Crystal record: La2TaVO8 (I-4m2)

This crystal was built from LaVO4 (I41/amd) by replacing 50% of the V by Ta in an ordered pattern.

Structure relaxed by r2SCAN in the program VASP. Also run on that structure: the hybrid HSE06 (VASP).

Computing times, on virtual CPUs of a shared Intel Xeon server
Method | k-points | One run
r2SCAN (VASP) | 5×5×5 | 5.5 min on 2 CPUs
SCAN (VASP) | 5×5×5 | 9.1 min on 1 CPU
r2SCAN0 (VASP) | 3×3×3 | 9.6 min on 12 CPUs
HSE06 (VASP) | 3×3×3 | 9.4 min on 12 CPUs
One run is the wall time to compute the 12-atom cell from scratch, at fixed geometry with those k-points, plus any analysis of its bands, orbitals and charges, which differs between methods.

For the thermal conductivity, force constants were fitted to randomly displaced supercells, with k-meshes of their own, for the phonons' Boltzmann equation with three-phonon, four-phonon and isotope scattering. The crystal is perfect, ordered and at its 0 K volume, and conduction and scattering by electrons are left out. With r2SCAN or PBEsol, half of about 90 measured crystals came within a fifth and nine in ten within a factor of 2, not counting the softest and most anharmonic, for which no value is given. Heat that tunnels between modes is added, by Wigner's formula. Where no program gave Born charges under r2SCAN, PBEsol's were used, which in eleven tests changed a value by up to 4%. A random alloy can conduct several times less than an ordered one, and tens of times less if its masses differ widely. A learned potential lacks long-range dipole forces, and is typically 10 to 25% from DFT.

Band gap (eV): r2SCAN gives 3.89, HSE06 gives 5.05
Formation energy (eV/atom): r2SCAN gives −3.397
Volume per atom (Å³): r2SCAN gives 15.89
Mean lattice thermal conductivity at 300 K (W/(m K)): r2SCAN gives 5.41

In r2SCAN the gap is nearly direct; the valence edge is mainly O p; the conduction edge is mainly V d. The machine-learned potential PET-OMAD-S disagrees on the mean lattice thermal conductivity at 300 K, giving 2.60 W/(m K).

At 0 K, r2SCAN finds no imaginary vibration at the zone centre.

data_La2TaVO8
_symmetry_space_group_name_H-M 'I-4m2'
_symmetry_Int_Tables_number 119
_cell_length_a 7.529
_cell_length_b 7.529
_cell_length_c 6.727
_cell_angle_alpha 90
_cell_angle_beta 90
_cell_angle_gamma 90
loop_
_atom_site_label
_atom_site_fract_x
_atom_site_fract_y
_atom_site_fract_z
O1 0 0.1852 0.319
O2 0.3227 0 0.0887
Ta1 0 0 0.5
V1 0.5 0 0.25
La1 0 0.5 0.25
La2 0 0 0